Relaxed structures: ScCu2O4

In ScCu2O4, every Cu atom was replaced by Ag or Au. Each began in the structure of ScCu2O4, and the atoms and the lattice relaxed within its symmetry.

ScAu2O4 (I41/a), held on the lattice of ScCu2O4, relaxed in r2SCAN (VASP):
{"group": "I4_1/a", "origin": 2, "cell": {"a": 5.444, "c": 9.372}, "sites": [["Au", "8d", 0, 0, 0.5], ["O", "16f", 0.1591, 0.4132, 0.9357], ["Sc", "4a", 0, 0.25, 0.125]]}

ScAu2O4 (I41/a), held on the lattice of ScCu2O4, relaxed in PBEsol (Quantum ESPRESSO):
{"group": "I4_1/a", "origin": 2, "cell": {"a": 5.411, "c": 9.323}, "sites": [["Au", "8d", 0, 0, 0.5], ["O", "16f", 0.1571, 0.4134, 0.9363], ["Sc", "4a", 0, 0.25, 0.125]]}
